Relaxed structures: CdAl2SO3

In CdAl2SO3, one Cd atom in 4 was replaced by Ag or In. All runs used one cell of 28 atoms, in which the atoms and the lattice relaxed.

Ag substituting for Cd in CdAl2SO3 (R-3m), 1 in 4, spin-polarized, relaxed in r2SCAN (VASP):
28
Lattice="0 0 -6.2798 -4.4405 3.1399 -3.1399 8.7758 6.1309 0" pbc="T T T"
O -3.598 3.084 -8.172
O 0.786 6.138 -7.534
O -0.922 1.192 -6.28
Al 1.083 1.531 -6.28
Cd -2.58 2.632 -6.28
S -1.227 4.545 -6.28
Al 1.061 4.669 -6.28
S 3.369 4.764 -6.28
Ag 4.678 6.615 -6.28
O 3.03 8.089 -6.28
O 1.364 3.183 -5.026
O 0.786 6.138 -5.026
Al 3.302 3.085 -4.695
Al 7.657 6.119 -4.709
O -3.598 3.084 -4.387
O 5.72 6.187 -4.378
S -1.056 1.647 -3.14
Cd 0.285 3.543 -3.14
O 3.454 4.252 -3.14
Al 5.496 4.633 -3.14
O -1.303 5.069 -3.14
Cd 1.839 5.74 -3.14
S 3.176 7.631 -3.14
Al 5.437 7.688 -3.14
O 5.72 6.187 -1.902
Al 3.302 3.085 -1.584
Al 7.657 6.119 -1.57
O 1.364 3.183 -1.254

Ag substituting for Cd in CdAl2SO3 (R-3m), 1 in 4, spin-polarized, relaxed in PBEsol (VASP):
28
Lattice="0 0 -6.2718 -4.4348 3.1359 -3.1359 8.7752 6.1382 0" pbc="T T T"
O -3.59 3.084 -8.161
O 0.794 6.139 -7.527
O -0.918 1.195 -6.272
Al 1.087 1.538 -6.272
Cd -2.575 2.63 -6.272
S -1.225 4.539 -6.272
Al 1.07 4.667 -6.272
S 3.378 4.777 -6.272
Ag 4.688 6.629 -6.272
O 3.036 8.086 -6.272
O 1.359 3.177 -5.017
O 0.794 6.139 -5.017
Al 3.3 3.09 -4.695
Al 7.656 6.124 -4.703
O -3.59 3.084 -4.382
O 5.718 6.19 -4.376
S -1.05 1.651 -3.136
Cd 0.288 3.543 -3.136
O 3.454 4.258 -3.136
Al 5.493 4.632 -3.136
O -1.301 5.058 -3.136
Cd 1.842 5.741 -3.136
S 3.176 7.628 -3.136
Al 5.44 7.691 -3.136
O 5.718 6.19 -1.896
Al 3.3 3.09 -1.577
Al 7.656 6.124 -1.569
O 1.359 3.177 -1.255

In substituting for Cd in CdAl2SO3 (R-3m), 1 in 4, relaxed in r2SCAN (VASP):
28
Lattice="0 0 -6.2949 -4.4512 3.1475 -3.1475 8.8259 6.1868 0" pbc="T T T"
O -3.603 3.111 -8.207
O 0.801 6.176 -7.547
O -0.9 1.199 -6.295
Al 1.097 1.551 -6.295
Cd -2.558 2.678 -6.295
S -1.213 4.58 -6.295
Al 1.069 4.676 -6.295
S 3.382 4.783 -6.295
In 4.736 6.697 -6.295
O 3.062 8.118 -6.295
O 1.371 3.192 -5.042
O 0.801 6.176 -5.043
Al 3.306 3.094 -4.713
Al 7.735 6.202 -4.737
O -3.603 3.111 -4.383
O 5.74 6.224 -4.402
S -1.061 1.647 -3.147
Cd 0.291 3.56 -3.147
O 3.482 4.28 -3.147
Al 5.492 4.619 -3.147
O -1.308 5.087 -3.147
Cd 1.851 5.765 -3.147
S 3.204 7.679 -3.147
Al 5.487 7.792 -3.147
O 5.74 6.224 -1.893
Al 3.306 3.094 -1.582
Al 7.735 6.202 -1.558
O 1.371 3.192 -1.253

In substituting for Cd in CdAl2SO3 (R-3m), 1 in 4, relaxed in PBEsol (VASP):
28
Lattice="0 0 -6.2883 -4.4465 3.1442 -3.1442 8.8304 6.1998 0" pbc="T T T"
O -3.596 3.108 -8.194
O 0.81 6.181 -7.542
O -0.902 1.202 -6.288
Al 1.099 1.555 -6.288
Cd -2.553 2.678 -6.288
S -1.211 4.576 -6.288
Al 1.073 4.679 -6.288
S 3.388 4.792 -6.288
In 4.744 6.709 -6.288
O 3.071 8.123 -6.288
O 1.37 3.192 -5.034
O 0.81 6.181 -5.035
Al 3.309 3.099 -4.708
Al 7.739 6.214 -4.731
O -3.596 3.108 -4.383
O 5.744 6.233 -4.398
S -1.054 1.653 -3.144
Cd 0.296 3.563 -3.144
O 3.484 4.29 -3.144
Al 5.496 4.629 -3.144
O -1.302 5.082 -3.144
Cd 1.858 5.772 -3.144
S 3.208 7.681 -3.144
Al 5.495 7.8 -3.144
O 5.744 6.233 -1.89
Al 3.309 3.099 -1.581
Al 7.739 6.214 -1.558
O 1.37 3.192 -1.254
